Relaxed structures: RbICl

Films of RbICl with (100) faces were cut to different thicknesses. Each has the bulk's composition, and bare surfaces. Indices refer to the conventional cell of the ordered crystal (P-1). The in-plane lattice was held at the bulk's, and all atoms relaxed.

RbICl (P-1), relaxed in r2SCAN:
{"group": "P-1", "cell": {"a": 4.624, "b": 4.648, "c": 11.81, "alpha": 78.74, "beta": 86.62, "gamma": 89.98}, "sites": [["Cl", "2i", 0.2634, 0.3104, 0.8778], ["I", "2i", 0.4141, 0.4413, 0.6166], ["Rb", "2i", 0.2238, 0.1696, 0.1622]]}

The (100) surface of RbICl (P-1), 4.6 Å film, relaxed in r2SCAN:
6
Lattice="11.803 0.0184 0 -0.9128 4.5575 0 0 0 15.5101" pbc="T T F"
Cl 9.856 3.178 6.604
Rb 1.174 3.794 6.881
I 6.885 2.579 7.325
I 4.284 2.05 8.185
Rb 9.994 0.835 8.629
Cl 1.312 1.451 8.906

The (100) surface of RbICl (P-1), 4.6 Å film, relaxed in PBEsol:
6
Lattice="11.5906 -0.0002 0 -0.9035 4.5125 0 0 0 15.5101" pbc="T T F"
Cl 9.66 3.128 6.61
Rb 1.167 3.757 6.904
I 6.784 2.547 7.328
I 4.176 2.017 8.182
Rb 9.793 0.807 8.606
Cl 1.3 1.436 8.9

The (100) surface of RbICl (P-1), 4.6 Å film, relaxed in r2SCAN+D3(BJ)-ATM:
6
Lattice="11.7152 0.0223 0 -0.9044 4.5125 0 0 0 15.5101" pbc="T T F"
Cl 9.792 3.152 6.583
Rb 1.178 3.759 6.876
I 6.839 2.557 7.311
I 4.248 2.031 8.199
Rb 9.908 0.828 8.634
Cl 1.295 1.435 8.927

The (100) surface of RbICl (P-1), 4.6 Å film, relaxed in HSE06:
6
Lattice="11.9392 0.0177 0 -0.9236 4.608 0 0 0 15.5101" pbc="T T F"
Cl 9.93 3.206 6.646
Rb 1.137 3.824 6.884
I 6.934 2.601 7.347
I 4.363 2.079 8.163
Rb 10.16 0.855 8.626
Cl 1.366 1.473 8.865

The (100) surface of RbICl (P-1), 9.1 Å film, relaxed in r2SCAN:
12
Lattice="11.803 0.0184 0 -0.9128 4.5575 0 0 0 20.0797" pbc="T T F"
Cl 10.02 3.212 6.548
Rb 1.335 3.823 6.82
I 7.272 2.656 7.031
I 4.64 2.12 7.828
Rb 10.044 0.846 8.824
Cl 1.465 1.479 8.921
Cl 9.981 3.203 11.159
Rb 1.401 3.836 11.256
I 6.806 2.562 12.252
I 4.174 2.026 13.049
Rb 10.111 0.859 13.259
Cl 1.426 1.47 13.532

The (100) surface of RbICl (P-1), 9.1 Å film, relaxed in PBEsol:
12
Lattice="11.5906 -0.0002 0 -0.9035 4.5125 0 0 0 20.0797" pbc="T T F"
Cl 9.847 3.165 6.574
Rb 1.34 3.79 6.856
I 7.143 2.618 7.056
I 4.517 2.084 7.864
Rb 9.859 0.82 8.816
Cl 1.473 1.469 8.932
Cl 9.76 3.147 11.148
Rb 1.374 3.796 11.263
I 6.715 2.533 12.215
I 4.09 1.998 13.024
Rb 9.893 0.826 13.224
Cl 1.386 1.451 13.506

The (100) surface of RbICl (P-1), 9.1 Å film, relaxed in r2SCAN+D3(BJ)-ATM:
12
Lattice="11.7152 0.0223 0 -0.9044 4.5125 0 0 0 20.0797" pbc="T T F"
Cl 9.877 3.17 6.574
Rb 1.259 3.773 6.82
I 7.132 2.616 7.122
I 4.516 2.083 7.96
Rb 9.902 0.827 8.86
Cl 1.389 1.451 8.93
Cl 9.973 3.188 11.15
Rb 1.46 3.813 11.22
I 6.846 2.557 12.12
I 4.23 2.024 12.958
Rb 10.103 0.867 13.26
Cl 1.485 1.47 13.506

The (100) surface of RbICl (P-1), 9.1 Å film, relaxed in HSE06:
12
Lattice="11.9392 0.0177 0 -0.9236 4.608 0 0 0 20.0797" pbc="T T F"
Cl 10.117 3.244 6.533
Rb 1.314 3.857 6.811
I 7.379 2.69 6.924
I 4.757 2.156 7.636
Rb 10.201 0.863 8.802
Cl 1.522 1.502 8.89
Cl 10.055 3.231 11.189
Rb 1.377 3.869 11.278
I 6.821 2.577 12.443
I 4.199 2.043 13.155
Rb 10.264 0.875 13.269
Cl 1.461 1.488 13.546

The (100) surface of RbICl (P-1), 13.7 Å film, relaxed in r2SCAN:
18
Lattice="11.803 0.0184 0 -0.9128 4.5575 0 0 0 24.6493" pbc="T T F"
Cl 10.058 3.22 6.551
Rb 1.369 3.829 6.771
I 7.32 2.665 7.004
I 4.678 2.126 7.776
Rb 10.07 0.851 8.85
Cl 1.501 1.484 8.873
Cl 10.082 3.224 11.149
Rb 1.502 3.855 11.168
I 7.152 2.63 11.9
I 4.572 2.104 12.75
Rb 10.222 0.88 13.482
Cl 1.642 1.511 13.5
Cl 10.223 3.25 15.777
Rb 1.654 3.884 15.799
I 7.046 2.608 16.873
I 4.404 2.069 17.645
Rb 10.355 0.906 17.879
Cl 1.666 1.515 18.098

The (100) surface of RbICl (P-1), 13.7 Å film, relaxed in PBEsol:
18
Lattice="11.5906 -0.0002 0 -0.9035 4.5125 0 0 0 24.6493" pbc="T T F"
Cl 9.971 3.191 6.586
Rb 1.464 3.815 6.832
I 7.274 2.644 7.059
I 4.646 2.109 7.862
Rb 9.967 0.841 8.846
Cl 1.589 1.492 8.911
Cl 9.895 3.174 11.143
Rb 1.513 3.823 11.201
I 7.039 2.597 11.887
I 4.466 2.072 12.762
Rb 9.992 0.845 13.448
Cl 1.61 1.494 13.507
Cl 9.916 3.177 15.739
Rb 1.539 3.827 15.804
I 6.86 2.559 16.787
I 4.232 2.024 17.59
Rb 10.042 0.854 17.817
Cl 1.534 1.478 18.064

The (100) surface of RbICl (P-1), 13.7 Å film, relaxed in r2SCAN+D3(BJ)-ATM:
18
Lattice="11.7152 0.0223 0 -0.9044 4.5125 0 0 0 24.6493" pbc="T T F"
Cl 9.95 3.185 6.595
Rb 1.335 3.787 6.807
I 7.218 2.632 7.116
I 4.596 2.098 7.94
Rb 9.957 0.838 8.9
Cl 1.448 1.462 8.916
Cl 10.025 3.199 11.164
Rb 1.515 3.822 11.174
I 7.106 2.608 11.894
I 4.532 2.084 12.756
Rb 10.123 0.87 13.475
Cl 1.613 1.494 13.485
Cl 10.19 3.23 15.734
Rb 1.681 3.855 15.749
I 7.043 2.594 16.709
I 4.421 2.06 17.534
Rb 10.303 0.905 17.842
Cl 1.688 1.508 18.054

The (100) surface of RbICl (P-1), 13.7 Å film, relaxed in HSE06:
18
Lattice="11.9392 0.0177 0 -0.9236 4.608 0 0 0 24.6493" pbc="T T F"
Cl 10.174 3.255 6.502
Rb 1.363 3.866 6.733
I 7.443 2.701 6.87
I 4.813 2.166 7.554
Rb 10.243 0.871 8.793
Cl 1.573 1.511 8.818
Cl 10.148 3.249 11.142
Rb 1.461 3.885 11.16
I 7.204 2.652 11.915
I 4.655 2.134 12.735
Rb 10.397 0.901 13.49
Cl 1.711 1.538 13.507
Cl 10.286 3.275 15.832
Rb 1.616 3.915 15.856
I 7.046 2.62 17.095
I 4.416 2.085 17.779
Rb 10.496 0.92 17.916
Cl 1.684 1.531 18.147

The (100) surface of RbICl (P-1), 18.3 Å film, relaxed in r2SCAN:
24
Lattice="11.803 0.0184 0 -0.9128 4.5575 0 0 0 29.2189" pbc="T T F"
Cl 10.208 3.251 6.523
Rb 1.521 3.859 6.743
I 7.469 2.695 6.984
I 4.831 2.157 7.766
Rb 10.215 0.88 8.82
Cl 1.644 1.512 8.844
Cl 10.193 3.246 11.125
Rb 1.614 3.876 11.14
I 7.272 2.654 11.833
I 4.695 2.128 12.686
Rb 10.301 0.896 13.479
Cl 1.733 1.528 13.465
Rb 1.7 3.892 15.74
Cl 10.269 3.26 15.754
I 7.306 2.66 16.533
I 4.73 2.134 17.386
Rb 10.387 0.912 18.079
Cl 1.809 1.542 18.094
Cl 10.358 3.276 20.374
Rb 1.786 3.908 20.399
I 7.171 2.631 21.453
I 4.533 2.092 22.235
Rb 10.481 0.929 22.476
Cl 1.794 1.537 22.696

The (100) surface of RbICl (P-1), 18.3 Å film, relaxed in PBEsol:
24
Lattice="11.5906 -0.0002 0 -0.9035 4.5125 0 0 0 29.2189" pbc="T T F"
Cl 10.044 3.206 6.583
Rb 1.535 3.828 6.813
I 7.347 2.66 7.053
I 4.717 2.123 7.851
Rb 10.042 0.857 8.85
Cl 1.664 1.506 8.893
Cl 10.004 3.197 11.146
Rb 1.62 3.844 11.175
I 7.165 2.622 11.86
I 4.589 2.096 12.727
Rb 10.092 0.866 13.481
Cl 1.717 1.514 13.481
Cl 10.061 3.206 15.737
Rb 1.686 3.855 15.738
I 7.189 2.624 16.492
I 4.613 2.099 17.359
Rb 10.158 0.877 18.044
Cl 1.774 1.524 18.073
Cl 10.114 3.214 20.326
Rb 1.737 3.863 20.369
I 7.061 2.597 21.368
I 4.431 2.061 22.166
Rb 10.244 0.892 22.406
Cl 1.734 1.514 22.636

The (100) surface of RbICl (P-1), 18.3 Å film, relaxed in r2SCAN+D3(BJ)-ATM:
24
Lattice="11.7152 0.0223 0 -0.9044 4.5125 0 0 0 29.2189" pbc="T T F"
Cl 10.104 3.216 6.568
Rb 1.49 3.818 6.784
I 7.37 2.662 7.085
I 4.748 2.128 7.915
Rb 10.102 0.867 8.879
Cl 1.592 1.49 8.896
Cl 10.129 3.22 11.158
Rb 1.622 3.843 11.164
I 7.221 2.631 11.851
I 4.649 2.107 12.719
Rb 10.202 0.886 13.496
Cl 1.701 1.51 13.474
Cl 10.213 3.235 15.745
Rb 1.712 3.859 15.723
I 7.265 2.638 16.5
I 4.693 2.114 17.368
Rb 10.292 0.902 18.055
Cl 1.785 1.525 18.061
Cl 10.322 3.255 20.322
Rb 1.812 3.878 20.339
I 7.166 2.617 21.304
I 4.544 2.083 22.134
Rb 10.424 0.927 22.435
Cl 1.81 1.529 22.651

The (100) surface of RbICl (P-1), 18.3 Å film, relaxed in HSE06:
24
Lattice="11.9392 0.0177 0 -0.9236 4.608 0 0 0 29.2189" pbc="T T F"
Cl 10.322 3.284 6.439
Rb 1.515 3.897 6.676
I 7.594 2.732 6.801
I 4.964 2.196 7.485
Rb 10.381 0.899 8.729
Cl 1.707 1.538 8.758
Cl 10.247 3.269 11.083
Rb 1.564 3.905 11.1
I 7.317 2.675 11.813
I 4.771 2.156 12.636
Cl 1.798 1.554 13.444
Rb 10.472 0.916 13.46
Cl 10.342 3.286 15.775
Rb 1.667 3.924 15.759
I 7.369 2.683 16.582
I 4.822 2.165 17.406
Rb 10.575 0.935 18.119
Cl 1.893 1.571 18.136
Cl 10.433 3.302 20.461
Rb 1.759 3.941 20.49
I 7.176 2.644 21.734
I 4.545 2.108 22.417
Rb 10.624 0.943 22.543
Cl 1.817 1.556 22.78
